Relaxed structures: YGaAl6N8

In YGaAl6N8, one Y atom in 4 was replaced by Ca, Sc or Ba. All runs used one cell of 64 atoms, in which the atoms and the lattice relaxed.

Ca substituting for Y in YGaAl6N8 (P-42m), 1 in 4, spin-polarized, relaxed in r2SCAN:
{"group": "I-42m", "cell": {"a": 8.992, "c": 18.003}, "sites": [["Al", "8i", 0.2488, 0.2488, 0.9989], ["Al", "8i", 0.2499, 0.2499, 0.7502], ["Al", "16j", 0.0001, 0.2506, 0.3695], ["Al", "16j", 0.0004, 0.2495, 0.1299], ["Ca", "2a", 0, 0, 0], ["Ga", "4d", 0, 0.5, 0.25], ["Ga", "4e", 0, 0, 0.2498], ["N", "8i", 0.1259, 0.1259, 0.3112], ["N", "8i", 0.1261, 0.1261, 0.8113], ["N", "8i", 0.1382, 0.1382, 0.5713], ["N", "8i", 0.1412, 0.1412, 0.0722], ["N", "16j", 0.1263, 0.3737, 0.6891], ["N", "16j", 0.1374, 0.3621, 0.4283], ["Y", "2b", 0, 0, 0.5], ["Y", "4c", 0, 0.5, 0]]}

Ca substituting for Y in YGaAl6N8 (P-42m), 1 in 4, spin-polarized, relaxed in PBEsol:
{"group": "I-42m", "cell": {"a": 8.994, "c": 18.015}, "sites": [["Al", "8i", 0.2488, 0.2488, 0.999], ["Al", "8i", 0.2499, 0.2499, 0.7502], ["Al", "16j", 0.0001, 0.2506, 0.3696], ["Al", "16j", 0.0005, 0.2495, 0.1298], ["Ca", "2a", 0, 0, 0], ["Ga", "4d", 0, 0.5, 0.25], ["Ga", "4e", 0, 0, 0.2497], ["N", "8i", 0.1258, 0.1258, 0.3112], ["N", "8i", 0.126, 0.126, 0.8113], ["N", "8i", 0.1378, 0.1378, 0.571], ["N", "8i", 0.1409, 0.1409, 0.072], ["N", "16j", 0.1262, 0.3738, 0.6891], ["N", "16j", 0.1371, 0.3625, 0.4286], ["Y", "2b", 0, 0, 0.5], ["Y", "4c", 0, 0.5, 0]]}

Sc substituting for Y in YGaAl6N8 (P-42m), 1 in 4, relaxed in r2SCAN:
{"group": "I-42m", "cell": {"a": 8.979, "c": 17.923}, "sites": [["Al", "8i", 0.2474, 0.2474, 0.9991], ["Al", "8i", 0.2494, 0.2494, 0.2501], ["Al", "16j", 0.0009, 0.2506, 0.63], ["Al", "16j", 0.0013, 0.2477, 0.8708], ["Ga", "4d", 0, 0.5, 0.25], ["Ga", "4e", 0, 0, 0.2504], ["N", "8i", 0.1258, 0.1258, 0.3118], ["N", "8i", 0.1263, 0.1263, 0.8107], ["N", "8i", 0.1308, 0.1308, 0.0677], ["N", "8i", 0.1401, 0.1401, 0.5706], ["N", "16j", 0.1253, 0.372, 0.1883], ["N", "16j", 0.1377, 0.3622, 0.4285], ["Sc", "2a", 0, 0, 0], ["Y", "2b", 0, 0, 0.5], ["Y", "4c", 0, 0.5, 0]]}

Sc substituting for Y in YGaAl6N8 (P-42m), 1 in 4, relaxed in PBEsol:
{"group": "I-42m", "cell": {"a": 8.982, "c": 17.933}, "sites": [["Al", "8i", 0.2474, 0.2474, 0.9991], ["Al", "8i", 0.2494, 0.2494, 0.2501], ["Al", "16j", 0.0009, 0.2507, 0.6298], ["Al", "16j", 0.0012, 0.2477, 0.8709], ["Ga", "4d", 0, 0.5, 0.25], ["Ga", "4e", 0, 0, 0.2504], ["N", "8i", 0.1257, 0.1257, 0.3118], ["N", "8i", 0.1262, 0.1262, 0.8107], ["N", "8i", 0.1303, 0.1303, 0.0675], ["N", "8i", 0.1397, 0.1397, 0.5704], ["N", "16j", 0.1252, 0.372, 0.1883], ["N", "16j", 0.1373, 0.3625, 0.4287], ["Sc", "2a", 0, 0, 0], ["Y", "2b", 0, 0, 0.5], ["Y", "4c", 0, 0.5, 0]]}

Ba substituting for Y in YGaAl6N8 (P-42m), 1 in 4, spin-polarized, relaxed in r2SCAN:
{"group": "I-42m", "cell": {"a": 9.028, "c": 18.072}, "sites": [["Al", "8i", 0.2482, 0.2482, 0.5005], ["Al", "8i", 0.2493, 0.2493, 0.7497], ["Al", "16j", 0.001, 0.2527, 0.1319], ["Al", "16j", 0.0011, 0.2498, 0.3694], ["Ba", "2a", 0, 0, 0], ["Ga", "4d", 0, 0.5, 0.25], ["Ga", "4e", 0, 0, 0.2497], ["N", "8i", 0.1261, 0.1261, 0.8113], ["N", "8i", 0.1266, 0.1266, 0.3105], ["N", "8i", 0.136, 0.136, 0.5719], ["N", "8i", 0.1496, 0.1496, 0.0787], ["N", "16j", 0.1234, 0.3727, 0.6898], ["N", "16j", 0.1377, 0.3617, 0.9288], ["Y", "2b", 0, 0, 0.5], ["Y", "4c", 0, 0.5, 0]]}

Ba substituting for Y in YGaAl6N8 (P-42m), 1 in 4, spin-polarized, relaxed in PBEsol:
{"group": "I-42m", "cell": {"a": 9.028, "c": 18.083}, "sites": [["Al", "8i", 0.2483, 0.2483, 0.5004], ["Al", "8i", 0.2494, 0.2494, 0.7497], ["Al", "16j", 0.0009, 0.2528, 0.1318], ["Al", "16j", 0.0011, 0.2498, 0.3695], ["Ba", "2a", 0, 0, 0], ["Ga", "4d", 0, 0.5, 0.25], ["Ga", "4e", 0, 0, 0.2497], ["N", "8i", 0.126, 0.126, 0.8114], ["N", "8i", 0.1265, 0.1265, 0.3105], ["N", "8i", 0.1357, 0.1357, 0.5717], ["N", "8i", 0.1494, 0.1494, 0.0784], ["N", "16j", 0.1233, 0.3728, 0.6897], ["N", "16j", 0.1374, 0.3621, 0.9291], ["Y", "2b", 0, 0, 0.5], ["Y", "4c", 0, 0.5, 0]]}
